Relaxed structures: YInP2

Films of YInP2 with (11-20) faces were cut to different thicknesses. Each has the bulk's composition, and bare surfaces. Indices refer to the conventional cell of the ordered crystal (R-3m). On the cubic axes of the simpler crystal in which Y and In aren't told apart, (11-20) is of the type {110}. The in-plane lattice was held at the bulk's, and all atoms relaxed.

The (11-20) surface of YInP2 (R-3m), 4.0 Å film, relaxed in PBE (GPAW):
8
Lattice="6.7706 -0.0003 0 -2.3635 6.5136 0 0 0 15.0026" pbc="T T F"
P 1.111 1.744 6.334
P 3.296 4.77 6.334
Y 3.385 0 6.743
In -1.182 3.257 7.174
In 0 0 7.828
Y 2.204 3.257 8.259
P 4.478 1.513 8.669
P -0.071 5 8.669

The (11-20) surface of YInP2 (R-3m), 6.0 Å film, relaxed in PBE (GPAW):
12
Lattice="6.7706 -0.0003 0 -2.3635 6.5136 0 0 0 17.0053" pbc="T T F"
P 1.054 1.583 6.468
P 3.353 4.931 6.468
Y 3.385 0 6.601
In -1.182 3.257 6.607
In 0 0 8.503
P 4.44 1.608 8.503
Y 2.204 3.257 8.503
P -0.033 4.905 8.503
Y 3.385 0 10.404
In -1.182 3.257 10.399
P 1.054 1.583 10.538
P 3.353 4.931 10.538

The (11-20) surface of YInP2 (R-3m), 8.0 Å film, relaxed in PBE (GPAW):
16
Lattice="6.7706 -0.0003 0 -2.3635 6.5136 0 0 0 19.0079" pbc="T T F"
P 1.092 1.784 6.267
P 3.315 4.729 6.267
Y 3.385 0 6.562
In -1.182 3.257 6.884
In 0 0 7.751
Y 2.204 3.257 8.372
P 4.51 1.5 8.461
P -0.103 5.013 8.461
P 1.079 1.757 10.547
P 3.328 4.757 10.547
Y 3.385 0 10.636
In -1.182 3.257 11.256
In 0 0 12.124
Y 2.204 3.257 12.446
P 4.497 1.473 12.741
P -0.09 5.041 12.741
